Relaxed structures: SrSc2NbO6

Hydrostatic pressure was applied to SrSc2NbO6. The atoms and the lattice relaxed at each pressure.

SrSc2NbO6 (R32), at 1.5 GPa, relaxed in PBEsol:
{"group": "R32", "cell": {"a": 5.614, "c": 13.582}, "sites": [["Nb", "3a", 0, 0, 0], ["O", "9d", 0, 0.3441, 0], ["O", "9e", 0, 0.5828, 0.5], ["Sc", "6c", 0, 0, 0.2436], ["Sr", "3b", 0, 0, 0.5]]}

SrSc2NbO6 (R32), at 3 GPa, relaxed in PBEsol:
{"group": "R32", "cell": {"a": 5.6, "c": 13.494}, "sites": [["Nb", "3a", 0, 0, 0], ["O", "9d", 0, 0.345, 0], ["O", "9e", 0, 0.5828, 0.5], ["Sc", "6c", 0, 0, 0.2441], ["Sr", "3b", 0, 0, 0.5]]}

SrSc2NbO6 (R32), at 4.5 GPa, relaxed in PBEsol:
{"group": "R32", "cell": {"a": 5.587, "c": 13.411}, "sites": [["Nb", "3a", 0, 0, 0], ["O", "9d", 0, 0.3458, 0], ["O", "9e", 0, 0.5829, 0.5], ["Sc", "6c", 0, 0, 0.2445], ["Sr", "3b", 0, 0, 0.5]]}

SrSc2NbO6 (R32), at 6 GPa, relaxed in PBEsol:
{"group": "R32", "cell": {"a": 5.575, "c": 13.332}, "sites": [["Nb", "3a", 0, 0, 0], ["O", "9d", 0, 0.3465, 0], ["O", "9e", 0, 0.5831, 0.5], ["Sc", "6c", 0, 0, 0.2449], ["Sr", "3b", 0, 0, 0.5]]}
